Orthorhombic V2InO5 from first principles

The starting structure is that of NaV2O5 (Pmn21), with Na replaced by In.

Method
VASP relaxed the atoms and the lattice in PBE+U, with PBE PAW potentials (O, V_pv, In_d), a 520 eV cutoff, Gaussian smearing of 0.05 eV, U = 3.25 eV on V d and 6×5×2 k-points along the computed cell's own vectors. r2SCAN was run once at that geometry, with no U, from the same starting spins. The spins are collinear and spin–orbit coupling is left out, so no moment has an orbital part. An atom's moment is the part within a sphere round it, so the atoms' moments needn't add up to the cell's. In a test, such moments on V to Ni lay typically 0.2 to 0.4 μB from measured ordered moments. In a test, a search of spin orders like the one below ended with antiparallel spins for three in four known antiferromagnets, and with parallel ones for seven in eight ferromagnets.

Computing times, on virtual CPUs of a shared server
Method | k-points | Work | Runs | Total CPU time
PBE+U (VASP) | 6×5×2 | 1 cell of 16 atoms, relaxed | 12 | 2.5 h
r2SCAN (VASP) | 6×5×2 | 1 cell of 16 atoms, fixed geometry | 1 | 34 min
A total includes any relaxation, mostly from another method's geometry, and further runs for band edges, spin states, other properties or references, whose cells and meshes can differ.

A machine-learned potential finds that the relaxed structure, once disturbed, distorts and gains about 34 meV per atom or more. The PBE+U formation energy is against the pure elements, each relaxed by the same method but with no U on V. It includes the fitted corrections of Wang et al. (2021) that the Materials Project uses: −0.687 eV for each O and −1.700 eV for each V. In a test on known compounds, such values lay typically 0.05 eV per atom from measured enthalpies, and over 0.18 in one case of ten. It doesn't show whether the crystal is stable against other compounds.

Results
Net spin moment of the 16-atom cell: PBE+U gives 6.00 μB, r2SCAN gives 6.00 μB
Formation energy: PBE+U gives −2.183 eV/atom
Volume: PBE+U gives 12.86 Å³ per atom

In PBE+U the state given has parallel spins, and a gap at the computed k-points. Its spins started with sizes of 3 μB on V. The crystal was first relaxed from a start with parallel spins, and two other patterns of signs were then tried at that geometry. The first state is the one given. The nearest other had antiparallel spins that cancel, and lay 28 meV per atom of V above it. An order that wasn't tried may lie lower. The relaxation kept the symmetry of the atoms and their starting spins. Any distortions of under 0.02 Å were then averaged out. The crystal started in the space group Pmn21 and ended in Pmmn.

Structure
The crystal is orthorhombic (Pmmn). Its 16-atom cell in extended XYZ format, in Å:
16
Lattice="3.3706 0 0 0 5.0617 0 0 0 12.0616" pbc="T T T"
O 0 2.986 12.061
O 1.685 2.076 6.03
O 1.685 2.97 9.921
O 1.685 2.97 2.139
O 0 2.092 8.17
O 0 2.092 3.891
O 0 0.365 10.746
O 0 0.365 1.315
O 1.685 4.697 7.346
O 1.685 4.697 4.715
V 0 2.085 1.815
V 1.685 2.977 4.214
V 0 2.085 10.245
V 1.685 2.977 7.846
In 1.685 4.453 12.061
In 0 0.608 6.03

Spin moments in μB, in the same order of atoms:
PBE+U: −0.03 −0.03 −0.04 −0.04 −0.04 −0.04 −0.10 −0.10 −0.10 −0.10 1.55 1.55 1.55 1.55 0.06 0.06
r2SCAN: 0.00 0.00 −0.04 −0.04 −0.04 −0.04 −0.08 −0.08 −0.08 −0.08 1.47 1.47 1.47 1.47 0.08 0.08